Computed properties of VW2Si4Ge2 (Cm)

VW2Si4Ge2 was built from VW2Si6 (C2/m; itself made from WSi2 by substitution) by replacing 33.3% of the Si by Ge in an ordered pattern.

PBEsol: plane-wave DFT, gave the structure
MACE-MPA-0: machine-learned potential, relaxed for itself
r2SCAN: meta-GGA DFT, relaxed for itself

Computing times, on virtual CPUs of a shared Intel Xeon (Granite Rapids) server
Method | k-points | One run
PBEsol | 8×8×8 | 5 min on 1 CPU
r2SCAN | 8×8×8 | 3.9 min on 2 CPUs
MACE-MPA-0 | n/a | under 1 s on 1 CPU
One run is the wall time to compute the 9-atom cell from scratch, at fixed geometry with those k-points, plus any analysis of its bands, orbitals and charges, which differs between methods.

The density of states is a broadened average over interpolated bands, and can be 20% or more from the value at the Fermi level itself.

The crystal is monoclinic (Cm). Its primitive cell in extended XYZ format, in Å:
9
Lattice="6.0277 -2.2727 -0.0475 6.0277 2.2727 -0.0475 -0.8555 0 4.4827" pbc="T T T"
Si 6.413 0 1.231
Si 4.76 0 3.161
Si 2.118 0 2.733
Si 9.935 0 4.152
Ge 1.251 0 0.244
Ge 9.093 0 1.68
V -0.425 0 2.246
W 7.318 0 3.656
W 3.908 0 0.69

Formation energy (eV/atom): PBEsol gives −0.336, MACE-MPA-0 gives −0.268, r2SCAN gives −0.190
Volume per atom (Å³): PBEsol gives 13.63, MACE-MPA-0 gives 13.86, r2SCAN gives 13.72
Bulk modulus (GPa): MACE-MPA-0 gives 213
Density of states within 0.4 eV of E_F (states/eV per atom): PBEsol gives 0.29, r2SCAN gives 0.28

It has no band gap in PBEsol, and the states at the Fermi level are mainly V d and W d.

At 0 K, MACE-MPA-0 finds no imaginary vibration in a supercell of 72 atoms. Its PBEsol energy of mixing from VW2Si6 and VW2Ge6 in the C2/m structure is +25 meV/atom.